Relaxed structures: Cu2CdSiS4

In Cu2CdSiS4, a fraction x of the S atoms was replaced by Te. Every composition used one cell of 16 atoms with 8 of these sites, and the atoms and the lattice relaxed.

Cu2CdSiS4 (Pmn21), relaxed in HSE06 (VASP):
{"group": "Pmn2_1", "cell": {"a": 7.645, "b": 6.501, "c": 6.266}, "sites": [["Cd", "2a", 0, 0.652, 0.5047], ["Cu", "4b", 0.248, 0.8236, 0.0002], ["S", "2a", 0, 0.2943, 0.6666], ["S", "2a", 0, 0.6357, 0.0982], ["S", "4b", 0.2227, 0.1618, 0.1311], ["Si", "2a", 0, 0.3192, 0.0066]]}

Cu4Cd2Si2Te3S5 (Pm), relaxed in PBEsol (Quantum ESPRESSO):
{"group": "Pm", "cell": {"a": 6.564, "b": 7.929, "c": 6.655, "beta": 90.08}, "sites": [["Cd", "1a", 0.5347, 0, 0.3244], ["Cd", "1b", 0.9909, 0.5, 0.6861], ["Cu", "2c", 0.4845, 0.2796, 0.8407], ["Cu", "2c", 0.9731, 0.2545, 0.137], ["S", "1b", 0.6036, 0.5, 0.651], ["S", "2c", 0.1432, 0.2272, 0.8444], ["S", "2c", 0.6349, 0.2846, 0.1547], ["Si", "1a", 0.0326, 0, 0.6959], ["Si", "1b", 0.5319, 0.5, 0.3301], ["Te", "1a", 0.1106, 0, 0.3294], ["Te", "1a", 0.6504, 0, 0.726], ["Te", "1b", 0.1513, 0.5, 0.3036]]}

Cu4Cd2Si2Te3S5 (Pm), relaxed in r2SCAN (VASP):
{"group": "Pm", "cell": {"a": 6.615, "b": 8.004, "c": 6.705, "beta": 90.07}, "sites": [["Cd", "1a", 0.5321, 0, 0.3225], ["Cd", "1b", 0.991, 0.5, 0.685], ["Cu", "2c", 0.486, 0.2765, 0.8385], ["Cu", "2c", 0.976, 0.2544, 0.1416], ["S", "1b", 0.6027, 0.5, 0.6454], ["S", "2c", 0.1409, 0.2245, 0.8432], ["S", "2c", 0.6348, 0.287, 0.1573], ["Si", "1a", 0.0312, 0, 0.6976], ["Si", "1b", 0.5312, 0.5, 0.3283], ["Te", "1a", 0.1088, 0, 0.3334], ["Te", "1a", 0.6517, 0, 0.7232], ["Te", "1b", 0.1532, 0.5, 0.3035]]}

Cu4Cd2Si2Te5S3 (P1), relaxed in PBEsol (Quantum ESPRESSO):
16
Lattice="8.1704 0.0541 -0.0165 0.0455 6.9664 -0.0207 -0.0135 -0.0202 6.717" pbc="T T T"
Cd 4.016 2.382 0.145
Si 0.198 2.204 0.154
Te 0.144 4.677 0.668
S 1.905 1.08 0.885
Te 6.328 1.022 0.992
Te 4.085 5.017 0.982
Cu 1.995 0.967 3.14
Cu 6.012 0.993 3.543
Cd 0.063 4.679 3.477
Si 4.099 4.882 3.511
Te 3.96 2.413 4.076
S 5.918 5.84 4.248
S 2.313 5.952 4.206
Te 8.164 2.075 4.328
Cu 2.103 6.065 6.448
Cu 6.159 5.721 6.456

Cu4Cd2Si2Te5S3 (P1), relaxed in r2SCAN (VASP):
16
Lattice="8.243 0.0575 -0.0246 0.0485 7.0168 -0.0163 -0.0201 -0.0158 6.7687" pbc="T T T"
Si 0.192 2.206 0.146
Cd 4.039 2.399 0.133
Te 0.133 4.68 0.667
S 1.893 1.101 0.885
Te 6.387 1.05 0.98
Te 4.129 5.045 1.003
Cu 2.028 1.007 3.185
Cu 6.085 1.021 3.543
Cd 0.051 4.713 3.5
Si 4.131 4.93 3.534
Te 4.021 2.457 4.098
S 2.351 5.981 4.238
S 5.94 5.884 4.277
Te 0 2.036 4.389
Cu 6.205 5.78 6.524
Cu 2.117 6.078 6.524

Cu2CdSiTe3S (Pc), relaxed in PBEsol (Quantum ESPRESSO):
{"group": "Pc", "cell": {"a": 6.817, "b": 7.077, "c": 10.667, "beta": 128.99}, "sites": [["Cd", "2a", 0.4775, 0.3392, 0.493], ["Cu", "2a", 0.2255, 0.1262, 0.7424], ["Cu", "2a", 0.7843, 0.1817, 0.2451], ["S", "2a", 0.097, 0.1704, 0.2307], ["Si", "2a", 0.0004, 0.3174, 0.0193], ["Te", "2a", 0.3492, 0.2885, 0.9963], ["Te", "2a", 0.6315, 0.1378, 0.773], ["Te", "2a", 0.8958, 0.3344, 0.5002]]}

Cu2CdSiTe3S (Pc), relaxed in r2SCAN (VASP):
{"group": "Pc", "cell": {"a": 6.867, "b": 7.137, "c": 10.736, "beta": 128.9}, "sites": [["Cd", "2a", 0.4764, 0.338, 0.4909], ["Cu", "2a", 0.2296, 0.1295, 0.7448], ["Cu", "2a", 0.7815, 0.1817, 0.2465], ["S", "2a", 0.0933, 0.1704, 0.2268], ["Si", "2a", 0, 0.3156, 0.0182], ["Te", "2a", 0.3488, 0.2903, 0.9976], ["Te", "2a", 0.6334, 0.1398, 0.7735], ["Te", "2a", 0.8984, 0.3388, 0.5017]]}

Cu2CdSiTe4 (Pmn21), relaxed in PBEsol (Quantum ESPRESSO):
{"group": "Pmn2_1", "cell": {"a": 8.576, "b": 7.297, "c": 7.011}, "sites": [["Cd", "2a", 0, 0.6527, 0.5051], ["Cu", "4b", 0.2479, 0.8274, 0.0011], ["Si", "2a", 0, 0.3271, 0.007], ["Te", "2a", 0, 0.2938, 0.6438], ["Te", "2a", 0, 0.6626, 0.1042], ["Te", "4b", 0.2343, 0.1534, 0.1382]]}

Cu2CdSiTe4 (Pmn21), relaxed in r2SCAN (VASP):
{"group": "Pmn2_1", "cell": {"a": 8.637, "b": 7.351, "c": 7.063}, "sites": [["Cd", "2a", 0, 0.6542, 0.5041], ["Cu", "4b", 0.2485, 0.8271, 0.0018], ["Si", "2a", 0, 0.3257, 0.0065], ["Te", "2a", 0, 0.2955, 0.6459], ["Te", "2a", 0, 0.6592, 0.1024], ["Te", "4b", 0.2325, 0.1542, 0.1381]]}
